Trigonal Hf2Zr2CN3 from first principles

The starting structure is that of Zr4CN3 (R-3m), with 1/2 of the Zr replaced by Hf in one ordered arrangement.

Structure relaxed by PBE in the program VASP. Relaxed separately: the machine-learned potential PET-OMat-S.

Computing times, on virtual CPUs of a shared server
Method | k-points | One run
PBE (VASP) | 13×13×13 | 3.1 min on 2 CPUs
PET-OMat-S | n/a | under 1 s on 1 CPU
One run is the wall time to compute the 8-atom cell from scratch, at fixed geometry with those k-points, plus any analysis of its bands, orbitals and charges, which differs between methods.

The density of states is a broadened average over interpolated bands, and can be 20% or more from the value at the Fermi level itself. The formation energy's elemental references include diamond-cubic C.

{"space_group": "R-3m (No. 166, hexagonal axes)", "abc_angstrom": [3.251, 3.251, 31.877], "angles": [90, 90, 120], "sites": [["C", "3a", 0, 0, 0], ["N", "6c", 0, 0, 0.2467], ["N", "3b", 0, 0, 0.5], ["Zr", "6c", 0, 0, 0.3747], ["Hf", "6c", 0, 0, 0.1258]]}

Property | Method and value
Formation energy (eV/atom) | PBE gives −1.579, PET-OMat-S gives −1.622
Volume per atom (Å³) | PBE gives 12.16, PET-OMat-S gives 12.15
Bulk modulus (GPa) | PET-OMat-S gives 232
Density of states at E_F (states/eV per atom) | PBE gives 0.30

It has no band gap in PBE, and the states at the Fermi level are mainly Hf d and Zr d.

At 0 K, PET-OMat-S finds no imaginary vibration in a supercell of 32 atoms.